Relaxed structures: InAl5Sb6

A uniaxial stress strained InAl5Sb6 along [100]. Positive strain is tensile. The atoms and the rest of the lattice relaxed, so that the only stress is the imposed one.

InAl5Sb6 (C222), +1.2% uniaxial strain along [100], relaxed in PBEsol (VASP):
{"group": "C222", "cell": {"a": 6.299, "b": 18.587, "c": 6.201}, "sites": [["Al", "2c", 0, 0.5, 0.5], ["Al", "4g", 0, 0.3328, 0], ["Al", "4h", 0, 0.1689, 0.5], ["In", "2a", 0, 0, 0], ["Sb", "4k", 0.25, 0.25, 0.2461], ["Sb", "8l", 0.2418, 0.4133, 0.74]]}

InAl5Sb6 (C222), +2.4% uniaxial strain along [100], relaxed in PBEsol (VASP):
{"group": "C222", "cell": {"a": 6.374, "b": 18.515, "c": 6.177}, "sites": [["Al", "2c", 0, 0.5, 0.5], ["Al", "4g", 0, 0.3327, 0], ["Al", "4h", 0, 0.1689, 0.5], ["In", "2a", 0, 0, 0], ["Sb", "4k", 0.25, 0.25, 0.2462], ["Sb", "8l", 0.2419, 0.4132, 0.74]]}

InAl5Sb6 (C222), +3.6% uniaxial strain along [100], relaxed in PBEsol (VASP):
{"group": "C222", "cell": {"a": 6.449, "b": 18.446, "c": 6.154}, "sites": [["Al", "2c", 0, 0.5, 0.5], ["Al", "4g", 0, 0.3327, 0], ["Al", "4h", 0, 0.1689, 0.5], ["In", "2a", 0, 0, 0], ["Sb", "4k", 0.25, 0.25, 0.2462], ["Sb", "8l", 0.2419, 0.4132, 0.74]]}

InAl5Sb6 (C222), +3.6% uniaxial strain along [100], other dimensions held, relaxed in PBEsol (VASP):
{"group": "P2", "cell": {"a": 6.449, "b": 6.225, "c": 9.872, "beta": 109.06}, "sites": [["Al", "1c", 0.5, 0.5, 0], ["Al", "2e", 0.1688, 0.5, 0.3376], ["Al", "2e", 0.3326, 0, 0.6652], ["In", "1a", 0, 0, 0], ["Sb", "1b", 0, 0.2465, 0.5], ["Sb", "1d", 0.5, 0.7535, 0.5], ["Sb", "2e", 0.1714, 0.7403, 0.8266], ["Sb", "2e", 0.3449, 0.2597, 0.1734]]}
